Crystal record: NbOsCo3Cu3 (P-4m2)

NbOsCo3Cu3 was modelled from MoFeCo3Cu3 (P-4m2; itself made from MnNi3 by substitution) by replacing Mo by Nb, then replacing Fe by Os.

How was it computed?
We optimised the atoms and lattice with plane-wave PBEsol in GPAW, keeping the symmetry. For comparison we relaxed it with the machine-learned potential SevenNet-l3i5.

Computing times, on virtual CPUs of a shared server
Method | k-points | One run
PBEsol (GPAW) | 11×11×5 | 2.9 min on 8 CPUs
SevenNet-l3i5 | n/a | under 1 s on 1 CPU
One run is the wall time to compute the 8-atom cell from scratch, at fixed geometry with those k-points, plus any analysis of its bands, orbitals and charges, which differs between methods.

The density of states is a broadened average over interpolated bands, and can be 20% or more from the value at the Fermi level itself. The spins were started parallel, and another order may lie lower.

What does the calculation predict?
Property | PBEsol | SevenNet-l3i5
Formation energy (eV/atom) | 0.234 | 0.210
Spin moment per atom (μB) | 0.38 | n/a
Volume per atom (Å³) | 12.00 | 12.42
Bulk modulus (GPa) | n/a | 189
Density of states at E_F (states/eV per atom) | 1.09 | n/a

It has no band gap in PBEsol, and the states at the Fermi level are mainly Co d and Os d.

What is known of its stability?
At 0 K, SevenNet-l3i5 finds it unstable, with imaginary vibration in a supercell of 32 atoms (down to 48i cm⁻¹). In PBEsol it is unstable against its elements.

Where are the atoms?
The crystal is tetragonal (P-4m2). Its primitive cell in POSCAR format:
NbOsCo3Cu3
1.0
0 2.5635 -2.5635
0 2.5635 2.5635
7.3051 0 0
Os Co Cu Nb
1 3 3 1
Direct
0 0 0
0.5 0 0.2442
0.5 0.5 0.5
0 0.5 0.7558
0.5 0.5 0
0 0.5 0.2476
0.5 0 0.7524
0 0 0.5